Relaxed structures: RbCl2F

One point defect at a time was put into RbCl2F: F vacancy; Cl vacancy; Li interstitial. The perfect cell has 32 atoms. Its lattice was held, and the atoms relaxed.

A neutral F vacancy in RbCl2F (P4/mmm), 32-atom cell, spin-polarized, relaxed in HSE06:
{"group": "I4mm", "cell": {"a": 11.289, "c": 14.028}, "sites": [["Cl", "2a", 0, 0, 0.1261], ["Cl", "2a", 0, 0, 0.3115], ["Cl", "2a", 0, 0, 0.7022], ["Cl", "2a", 0, 0, 0.8511], ["Cl", "4b", 0, 0.5, 0.1801], ["Cl", "4b", 0, 0.5, 0.3243], ["Cl", "8c", 0.2461, 0.2461, 0.8191], ["Cl", "8c", 0.2468, 0.2468, 0.6749], ["F", "2a", 0, 0, 0.5493], ["F", "4b", 0, 0.5, 0.001], ["F", "8c", 0.2495, 0.2495, 0.9968], ["Rb", "8d", 0, 0.2442, 0.4887], ["Rb", "8d", 0, 0.2597, 0.0097]]}

A neutral F vacancy in RbCl2F (P4/mmm), 32-atom cell, spin-polarized, relaxed in PBEsol:
{"group": "I4mm", "cell": {"a": 11.174, "c": 13.632}, "sites": [["Cl", "2a", 0, 0, 0.1319], ["Cl", "2a", 0, 0, 0.3229], ["Cl", "2a", 0, 0, 0.7065], ["Cl", "2a", 0, 0, 0.8646], ["Cl", "4b", 0, 0.5, 0.1749], ["Cl", "4b", 0, 0.5, 0.3266], ["Cl", "8c", 0.2461, 0.2461, 0.8213], ["Cl", "8c", 0.2468, 0.2468, 0.6695], ["F", "2a", 0, 0, 0.5546], ["F", "4b", 0, 0.5, 0.4996], ["F", "8c", 0.2497, 0.2497, 0.9949], ["Rb", "8d", 0, 0.2449, 0.4858], ["Rb", "8d", 0, 0.2575, 0.0096]]}

A neutral F vacancy in RbCl2F (P4/mmm), 32-atom cell, spin-polarized, relaxed in r2SCAN:
{"group": "I4mm", "cell": {"a": 11.17, "c": 13.833}, "sites": [["Cl", "2a", 0, 0, 0.1328], ["Cl", "2a", 0, 0, 0.3238], ["Cl", "2a", 0, 0, 0.7063], ["Cl", "2a", 0, 0, 0.8621], ["Cl", "4b", 0, 0.5, 0.1765], ["Cl", "4b", 0, 0.5, 0.3255], ["Cl", "8c", 0.2453, 0.2453, 0.8195], ["Cl", "8c", 0.2462, 0.2462, 0.6705], ["F", "2a", 0, 0, 0.5549], ["F", "4b", 0, 0.5, 0.0001], ["F", "8c", 0.2493, 0.2493, 0.9947], ["Rb", "8d", 0, 0.2451, 0.4884], ["Rb", "8d", 0, 0.2576, 0.0077]]}

A neutral Cl vacancy in RbCl2F (P4/mmm), 32-atom cell, spin-polarized, relaxed in HSE06:
{"group": "I4mm", "cell": {"a": 11.289, "c": 14.028}, "sites": [["Cl", "2a", 0, 0, 0.1582], ["Cl", "2a", 0, 0, 0.3036], ["Cl", "2a", 0, 0, 0.6553], ["Cl", "4b", 0, 0.5, 0.1796], ["Cl", "4b", 0, 0.5, 0.3241], ["Cl", "8c", 0.2493, 0.2493, 0.1805], ["Cl", "8c", 0.2493, 0.2493, 0.8251], ["F", "2a", 0, 0, 0.4957], ["F", "2a", 0, 0, 0.9952], ["F", "4b", 0, 0.5, 0.0015], ["F", "8c", 0.2494, 0.2494, 0.0029], ["Rb", "8d", 0, 0.2493, 0.997], ["Rb", "8d", 0, 0.2523, 0.5084]]}

A neutral Cl vacancy in RbCl2F (P4/mmm), 32-atom cell, spin-polarized, relaxed in PBEsol:
{"group": "I4mm", "cell": {"a": 11.174, "c": 13.632}, "sites": [["Cl", "2a", 0, 0, 0.1504], ["Cl", "2a", 0, 0, 0.3038], ["Cl", "2a", 0, 0, 0.6537], ["Cl", "4b", 0, 0.5, 0.1782], ["Cl", "4b", 0, 0.5, 0.3303], ["Cl", "8c", 0.2492, 0.2492, 0.8289], ["Cl", "8c", 0.2494, 0.2494, 0.1768], ["F", "2a", 0, 0, 0.489], ["F", "2a", 0, 0, 0.9894], ["F", "4b", 0, 0.5, 0.0044], ["F", "8c", 0.2492, 0.2492, 0.0026], ["Rb", "8d", 0, 0.2502, 0.9988], ["Rb", "8d", 0, 0.251, 0.5083]]}

A neutral Cl vacancy in RbCl2F (P4/mmm), 32-atom cell, spin-polarized, relaxed in r2SCAN:
{"group": "I4mm", "cell": {"a": 11.17, "c": 13.833}, "sites": [["Cl", "2a", 0, 0, 0.1529], ["Cl", "2a", 0, 0, 0.3034], ["Cl", "2a", 0, 0, 0.6572], ["Cl", "4b", 0, 0.5, 0.1778], ["Cl", "4b", 0, 0.5, 0.3271], ["Cl", "8c", 0.2486, 0.2486, 0.1784], ["Cl", "8c", 0.2497, 0.2497, 0.8278], ["F", "2a", 0, 0, 0.493], ["F", "2a", 0, 0, 0.9906], ["F", "4b", 0, 0.5, 0.0024], ["F", "8c", 0.2493, 0.2493, 0.0036], ["Rb", "8d", 0, 0.2501, 0.9986], ["Rb", "8d", 0, 0.2512, 0.5071]]}

A neutral Li interstitial in RbCl2F (P4/mmm), 32-atom cell, spin-polarized, relaxed in HSE06:
33
Lattice="7.9823 0 7.0139 0 7.9823 7.0139 0 -7.9823 7.0139" pbc="T T T"
Cl 1.996 2.276 4.557
Cl 1.996 -1.86 4.798
F 1.996 1.953 6.767
Rb 0.012 4.044 6.881
F 5.947 1.97 6.962
Rb 3.994 -0.027 7.193
F 1.996 6.01 7.581
F 1.996 -2.264 7.769
Cl 6.221 -2.027 9.198
Li 1.996 -2.675 9.441
Cl 1.996 2.003 9.422
Cl 1.996 -5.418 9.541
Cl 6.017 1.974 9.456
Cl 1.996 6.087 9.738
Cl 6.432 -2.004 11.213
Cl 0.709 -1.881 11.206
Cl 3.282 -1.881 11.206
Cl 5.541 5.978 11.213
Cl 5.929 -6.03 11.483
Cl 1.996 2.008 11.459
Cl 6.044 1.952 11.483
Rb 7.933 -4.053 13.682
Rb 4.04 3.929 13.682
F 1.996 2.022 13.763
Rb 3.979 -3.938 13.895
F 6.063 -2.01 13.914
Rb 0.014 -0.017 13.932
Rb 3.977 -0.017 13.932
F 5.91 5.973 13.914
F 6.027 1.97 13.976
Rb 7.98 -0.027 14.207
Cl 5.752 -2.027 16.212
Cl 5.956 1.974 16.47

A neutral Li interstitial in RbCl2F (P4/mmm), 32-atom cell, spin-polarized, relaxed in PBEsol:
33
Lattice="7.901 0 6.816 0 7.901 6.816 0 -7.901 6.816" pbc="T T T"
Cl 1.975 2.272 4.443
Cl 1.975 -1.833 4.745
F 1.975 1.905 6.53
Rb 0.016 3.989 6.669
F 5.877 1.95 6.796
Rb 0.024 -0.062 7.086
Rb 3.926 -0.062 7.086
F 1.975 5.95 7.344
F 1.975 -2.226 7.547
Cl 6.138 -2.012 8.869
Cl 5.949 1.95 9.143
Cl 1.975 2.002 9.087
Cl 1.975 -5.286 9.182
Li 1.975 -2.722 9.222
Cl 1.975 6.031 9.436
Cl 6.314 -1.985 10.933
Cl 0.66 -1.847 10.93
Cl 3.29 -1.847 10.93
Cl 5.537 5.916 10.933
Cl 5.87 -5.973 11.218
Cl 5.982 1.928 11.218
Cl 1.975 1.993 11.177
Rb 7.865 -3.992 13.235
Rb 3.986 3.909 13.235
F 1.975 1.993 13.351
Rb 3.935 -3.912 13.485
F 5.987 -1.988 13.483
F 5.865 5.913 13.483
Rb 0.003 -0.006 13.557
Rb 3.948 -0.006 13.557
F 5.974 1.95 13.612
Cl 5.714 -2.012 15.685
Cl 5.903 1.95 15.959

A neutral Li interstitial in RbCl2F (P4/mmm), 32-atom cell, spin-polarized, relaxed in r2SCAN:
33
Lattice="7.8981 0 6.9167 0 7.8981 6.9167 0 -7.8981 6.9167" pbc="T T T"
Cl 1.975 2.239 4.493
Cl 1.975 -1.826 4.797
F 1.975 1.913 6.648
Rb 0.023 3.993 6.759
F 5.864 1.949 6.898
Rb 0.023 -0.06 7.178
Rb 3.926 -0.06 7.178
F 1.975 5.953 7.452
F 1.975 -2.246 7.673
Cl 6.169 -2.016 9.012
Cl 1.975 -5.361 9.331
Li 1.975 -2.735 9.341
Cl 5.948 1.949 9.311
Cl 1.975 2.008 9.25
Cl 1.975 6.037 9.594
Cl 0.662 -1.818 11.037
Cl 3.287 -1.818 11.037
Cl 6.374 -1.994 11.066
Cl 5.473 5.904 11.066
Cl 1.975 2.009 11.33
Cl 5.859 -5.974 11.378
Cl 5.988 1.925 11.378
Rb 7.846 -3.995 13.479
Rb 4.001 3.903 13.479
F 1.975 2.015 13.573
Rb 3.926 -3.905 13.676
F 5.977 -1.978 13.675
F 5.87 5.92 13.675
Rb 0.008 0.003 13.753
Rb 3.941 0.003 13.753
F 5.983 1.949 13.815
Cl 5.679 -2.016 15.929
Cl 5.899 1.949 16.228
